Relaxed structures: Y3Sc2Al3N8

In Y3Sc2Al3N8, every Sc atom was replaced by Ga or In. Each began in the structure of Y3Sc2Al3N8, and the atoms and the lattice relaxed within its symmetry.

Y3Ga2Al3N8 (Cm), unstable to distortion according to a learned potential, relaxed in PBEsol (VASP):
{"group": "Cm", "cell": {"a": 20.402, "b": 3.132, "c": 5.513, "beta": 95.9}, "sites": [["Al", "2a", 0.1185, 0, 0.3697], ["Al", "2a", 0.1206, 0.5, 0.869], ["Al", "2a", 0.375, 0.5, 0.6242], ["Ga", "2a", 0.0087, 0, 0.9769], ["Ga", "2a", 0.4983, 0, 0.5165], ["N", "2a", 0.0626, 0.5, 0.1708], ["N", "2a", 0.0658, 0, 0.6874], ["N", "2a", 0.1729, 0.5, 0.5474], ["N", "2a", 0.1752, 0, 0.0562], ["N", "2a", 0.3163, 0.5, 0.9282], ["N", "2a", 0.3192, 0, 0.4569], ["N", "2a", 0.4429, 0.5, 0.3704], ["N", "2a", 0.4449, 0, 0.8053], ["Y", "2a", 0.2442, 0, 0.7446], ["Y", "2a", 0.2473, 0.5, 0.2469], ["Y", "2a", 0.3874, 0, 0.1296]]}

Y3In2Al3N8 (Cm), relaxed in PBEsol (VASP):
{"group": "Cm", "cell": {"a": 21.048, "b": 3.204, "c": 5.597, "beta": 95.79}, "sites": [["Al", "2a", 0.1306, 0, 0.3501], ["Al", "2a", 0.3758, 0.5, 0.6354], ["Al", "2a", 0.3769, 0, 0.1205], ["In", "2a", 0.4957, 0.5, 0.0067], ["In", "2a", 0.4967, 0, 0.4963], ["N", "2a", 0.0534, 0, 0.6934], ["N", "2a", 0.0704, 0.5, 0.2261], ["N", "2a", 0.1838, 0.5, 0.5436], ["N", "2a", 0.1869, 0, 0.0703], ["N", "2a", 0.3212, 0.5, 0.9375], ["N", "2a", 0.324, 0, 0.4467], ["N", "2a", 0.4267, 0, 0.8138], ["N", "2a", 0.4286, 0.5, 0.2986], ["Y", "2a", 0.119, 0.5, 0.8642], ["Y", "2a", 0.2528, 0, 0.7465], ["Y", "2a", 0.2575, 0.5, 0.2502]]}

Y3Ga2Al3N8 (Cm), held on the lattice of Y3Sc2Al3N8, relaxed in PBEsol (VASP):
{"group": "Cm", "cell": {"a": 20.78, "b": 3.173, "c": 5.54, "beta": 96.06}, "sites": [["Al", "2a", 0.118, 0, 0.3704], ["Al", "2a", 0.1211, 0.5, 0.8659], ["Al", "2a", 0.3714, 0.5, 0.6199], ["Ga", "2a", 0.0106, 0, 0.9745], ["Ga", "2a", 0.4956, 0, 0.5265], ["N", "2a", 0.0657, 0.5, 0.1627], ["N", "2a", 0.0662, 0, 0.6802], ["N", "2a", 0.1738, 0.5, 0.5476], ["N", "2a", 0.1767, 0, 0.053], ["N", "2a", 0.3169, 0.5, 0.9243], ["N", "2a", 0.3183, 0, 0.4552], ["N", "2a", 0.4401, 0.5, 0.3824], ["N", "2a", 0.4483, 0, 0.8214], ["Y", "2a", 0.2439, 0, 0.7429], ["Y", "2a", 0.2462, 0.5, 0.244], ["Y", "2a", 0.3872, 0, 0.1292]]}
